Hexagonal Hf4AuC2P from first principles

This crystal was derived from Ta4AuC2P (P-6m2) by replacing Ta by Hf.

How was it computed?
r2SCAN: meta-GGA DFT (our DFT code), gave the structure
PBEsol: plane-wave DFT (our DFT code), relaxed for itself
PET-OMat-S: machine-learned potential, relaxed for itself

Computing times, on virtual CPUs of a shared AMD EPYC server
Method | k-points | One run
r2SCAN (our DFT code) | 15×15×3 | 1.7 min on 1 CPU
PBEsol (our DFT code) | 15×15×3 | 76 s on 1 CPU
OFR2 (VASP) | 15×15×3 | not given
r2SCAN+SOC (our DFT code) | 15×15×3 | 2.8 min on 2 CPUs
HSE06 (our DFT code) | 12×12×3 | 55 s on 8 CPUs
PET-OMat-S | n/a | under 1 s on 1 CPU
One run is the wall time to compute the 8-atom cell from scratch, at fixed geometry with those k-points, plus any analysis of its bands, orbitals and charges, which differs between methods.

The formation energy's elemental references include diamond-cubic C and orthorhombic P. The resistivity is only the part that phonons cause in a perfect, ordered crystal, by the Boltzmann equation with harmonic phonons and no thermal expansion. In tests, half of 74 compounds measured 1.1 to 2 times r2SCAN's value, or 1.2 to 2.1 times PBEsol's, in part from their defects. A quarter measured more, carbides often several times as much, and a few about a third less than was computed. Spin-orbit coupling is left out, and can matter with Au or Hf: in tests with Ta, W, Re, Ir and Pt, leaving it out put the resistivity 4 to 36% low. The mean over directions is the inverse of the mean conductivity, and is near a polycrystal's value.

What does the calculation predict?
Method | Formation energy (eV/atom) | Volume per atom (Å³) | Resistivity from phonons at 300 K (mean over directions), in μΩ cm | Bulk modulus (GPa)
r2SCAN | −1.035 | 15.78 | 43.3 | n/a
PBEsol | −0.958 | 15.40 | 33.3 | 183
PET-OMat-S | −0.956 | 15.88 | n/a | 167

It has no band gap in r2SCAN. It has none in HSE06 either.

What is known of its stability?
At 0 K, r2SCAN finds no imaginary vibration in a supercell of 400 atoms.

Where are the atoms?
The crystal is hexagonal, P-6m2 (No. 187), with a = 3.361 Å, c = 12.901 Å. Its sites are C 2h (1/3, 2/3, 0.2657); P 1b (0, 0, 1/2); Hf 2i (2/3, 1/3, 0.3638), 2g (0, 0, 0.1674); Au 1e (2/3, 1/3, 0).